Relaxed structures: HfZrGe2O8

Biaxial strain was applied to HfZrGe2O8 in the (001) plane. Positive strain is tensile. The atoms and the rest of the lattice relaxed, so that the only stress is the imposed one.

HfZrGe2O8 (I-4), -0.8% biaxial strain in the (001) plane, relaxed in PBE (GPAW):
{"group": "I-4", "cell": {"a": 4.873, "c": 10.72}, "sites": [["Ge", "2a", 0, 0, 0], ["Ge", "2c", 0, 0.5, 0.25], ["Hf", "2d", 0, 0.5, 0.75], ["O", "8g", 0.176, 0.7311, 0.9172], ["O", "8g", 0.177, 0.2318, 0.3325], ["Zr", "2b", 0, 0, 0.5]]}

HfZrGe2O8 (I-4), +0.8% biaxial strain in the (001) plane, relaxed in PBE (GPAW):
{"group": "I-4", "cell": {"a": 4.952, "c": 10.574}, "sites": [["Ge", "2a", 0, 0, 0], ["Ge", "2c", 0, 0.5, 0.25], ["Hf", "2d", 0, 0.5, 0.75], ["O", "8g", 0.1734, 0.7304, 0.9174], ["O", "8g", 0.1746, 0.231, 0.3322], ["Zr", "2b", 0, 0, 0.5]]}

HfZrGe2O8 (I-4), +1.6% biaxial strain in the (001) plane, relaxed in PBE (GPAW):
{"group": "I-4", "cell": {"a": 4.991, "c": 10.504}, "sites": [["Ge", "2a", 0, 0, 0], ["Ge", "2c", 0, 0.5, 0.25], ["Hf", "2d", 0, 0.5, 0.75], ["O", "8g", 0.1719, 0.73, 0.9175], ["O", "8g", 0.1731, 0.2306, 0.3322], ["Zr", "2b", 0, 0, 0.5]]}

HfZrGe2O8 (I-4), +1.6% biaxial strain in the (001) plane, other dimensions held, relaxed in PBE (GPAW):
{"group": "I-4", "cell": {"a": 4.991, "c": 10.651}, "sites": [["Ge", "2a", 0, 0, 0], ["Ge", "2c", 0, 0.5, 0.25], ["Hf", "2d", 0, 0.5, 0.75], ["O", "8g", 0.1727, 0.7298, 0.9184], ["O", "8g", 0.174, 0.2304, 0.3312], ["Zr", "2b", 0, 0, 0.5]]}
